Monoclinic SiMoO5 from first principles

SiMoO5 was built from SiWO5 (C2/c) by replacing W by Mo.

Our DFT code relaxed the cell in HSE06, with our DFT code's soft PAW datasets, plane waves to 420 eV, Gaussian smearing of 0.02 eV, and energies, forces and stresses corrected to twice the k-points along each axis by r2SCAN's change. A copy was also relaxed with r2SCAN (our DFT code) and the machine-learned potential SevenNet-0.

Computing times, on virtual CPUs of a shared AMD EPYC server
Method | k-points | One run
HSE06 (our DFT code) | 4×4×3 | 39 s on 2 CPUs
r2SCAN (our DFT code) | 6×6×4 | 55 s on 1 CPU
r2SCAN+D3(BJ) (our DFT code) | 6×6×4 | 32 s on 1 CPU
SCAN+rVV10 (VASP) | 6×6×4 | not given
SevenNet-0 | n/a | under 1 s on 1 CPU
One run is the wall time to compute the 14-atom cell from scratch, at fixed geometry with those k-points, plus any analysis of its bands, orbitals and charges, which differs between methods. Semilocal runs correct the energies, forces and stresses of HSE06 (our DFT code) for a coarse k-mesh, and a single run's time leaves them out.

A machine-learned potential finds that this structure, once disturbed, distorts and gains at least 34 meV per atom.

The crystal is monoclinic (C2/c). Its primitive cell in POSCAR format:
SiMoO5
1.0
3.6587 -3.8081 0.0142
3.6587 3.8081 0.0142
-3.5233 0 6.3773
O Si Mo
10 2 2
Direct
0.0614 0.9386 0.75
0.9386 0.0614 0.25
0.7756 0.249 0.5784
0.2244 0.751 0.4216
0.751 0.2244 0.9216
0.249 0.7756 0.0784
0.7191 0.693 0.8595
0.2809 0.307 0.1405
0.307 0.2809 0.6405
0.693 0.7191 0.3595
0.6337 0.3663 0.75
0.3663 0.6337 0.25
0 0 0.5
0 0 0

Si has 4 O at 1.61 to 1.63 Å; Mo has 6 O at 1.88 to 1.89 Å.

At 0 K, HSE06 finds it unstable, with imaginary vibration at the zone centre (down to 421i cm⁻¹).

Property | Method and value
Band gap (eV) | HSE06 gives 3.07, r2SCAN gives 2.10
Formation energy (eV/atom) | HSE06 gives −2.196, r2SCAN gives −2.368
Volume per atom (Å³) | HSE06 gives 12.72, r2SCAN gives 12.51, SevenNet-0 gives 13.24
Bulk modulus (GPa) | SevenNet-0 gives 64
Harmonic-mean electron mass (m_e) | r2SCAN gives 1.100
Harmonic-mean hole mass (m_e) | r2SCAN gives 3.58

In HSE06 the gap is direct.